Relaxed structures: Ti3VO8

In Ti3VO8, a fraction x of the Ti atoms was replaced by Hf. Every composition used one cell of 12 atoms with 3 of these sites, and the atoms and the lattice relaxed.

HfTi2VO8 (Cm), spin-polarized, relaxed in PBE (VASP):
{"group": "Cm", "cell": {"a": 12.487, "b": 3.825, "c": 6.694, "beta": 107.02}, "sites": [["Hf", "2a", 0.1032, 0, 0.7097], ["O", "2a", 0.0543, 0, 0.3677], ["O", "2a", 0.1282, 0, 0.0195], ["O", "2a", 0.1504, 0.5, 0.7136], ["O", "2a", 0.2349, 0.5, 0.3419], ["O", "2a", 0.2677, 0, 0.6519], ["O", "2a", 0.3584, 0, 0.2804], ["O", "2a", 0.3676, 0.5, 0.9856], ["O", "2a", 0.4338, 0.5, 0.613], ["Ti", "2a", 0.1956, 0, 0.2889], ["Ti", "2a", 0.3966, 0.5, 0.3016], ["V", "2a", 0.3093, 0.5, 0.7263]]}

Hf3VO8 (Cm), spin-polarized, relaxed in r2SCAN (VASP):
{"group": "Cm", "cell": {"a": 12.888, "b": 3.909, "c": 6.806, "beta": 106.88}, "sites": [["Hf", "2a", 0.1033, 0, 0.7161], ["Hf", "2a", 0.1958, 0, 0.2993], ["Hf", "2a", 0.3985, 0.5, 0.2979], ["O", "2a", 0.058, 0, 0.3794], ["O", "2a", 0.1248, 0, 0.01], ["O", "2a", 0.1504, 0.5, 0.7076], ["O", "2a", 0.241, 0.5, 0.3576], ["O", "2a", 0.2648, 0, 0.6507], ["O", "2a", 0.3564, 0, 0.2702], ["O", "2a", 0.3644, 0.5, 0.972], ["O", "2a", 0.4373, 0.5, 0.6207], ["V", "2a", 0.3052, 0.5, 0.7186]]}
